Relaxed structures: TiSnSe4

In TiSnSe4, one Ti atom in 4 was replaced by Zr, In or Sb. All runs used one cell of 24 atoms, in which the atoms and the lattice relaxed.

Zr substituting for Ti in TiSnSe4 (P-3m1), 1 in 4, relaxed in PBE+D3(BJ) (VASP):
{"group": "P-3m1", "cell": {"a": 7.42, "c": 11.904}, "sites": [["Se", "2d", "1/3", "2/3", 0.3768], ["Se", "2d", "1/3", "2/3", 0.8628], ["Se", "6i", 0.1667, 0.3334, 0.1376], ["Se", "6i", 0.1727, 0.3454, 0.6268], ["Sn", "1a", 0, 0, 0], ["Sn", "3e", 0, 0.5, 0], ["Ti", "3f", 0, 0.5, 0.5], ["Zr", "1b", 0, 0, 0.5]]}

In substituting for Ti in TiSnSe4 (P-3m1), 1 in 4, relaxed in PBE+D3(BJ) (VASP):
{"group": "P-3m1", "cell": {"a": 7.504, "c": 11.623}, "sites": [["In", "1b", 0, 0, 0.5], ["Se", "2d", "1/3", "2/3", 0.3749], ["Se", "2d", "1/3", "2/3", 0.8602], ["Se", "6i", 0.1667, 0.3333, 0.1401], ["Se", "6i", 0.1773, 0.3546, 0.6277], ["Sn", "1a", 0, 0, 0], ["Sn", "3e", 0, 0.5, 0], ["Ti", "3f", 0, 0.5, 0.5]]}

Sb substituting for Ti in TiSnSe4 (P-3m1), 1 in 4, relaxed in PBE+D3(BJ) (VASP):
{"group": "P-3m1", "cell": {"a": 7.533, "c": 11.62}, "sites": [["Sb", "1b", 0, 0, 0.5], ["Se", "2d", "1/3", "2/3", 0.3752], ["Se", "2d", "1/3", "2/3", 0.8603], ["Se", "6i", 0.1668, 0.3336, 0.1394], ["Se", "6i", 0.1774, 0.3548, 0.6268], ["Sn", "1a", 0, 0, 0], ["Sn", "3e", 0, 0.5, 0], ["Ti", "3f", 0, 0.5, 0.5]]}
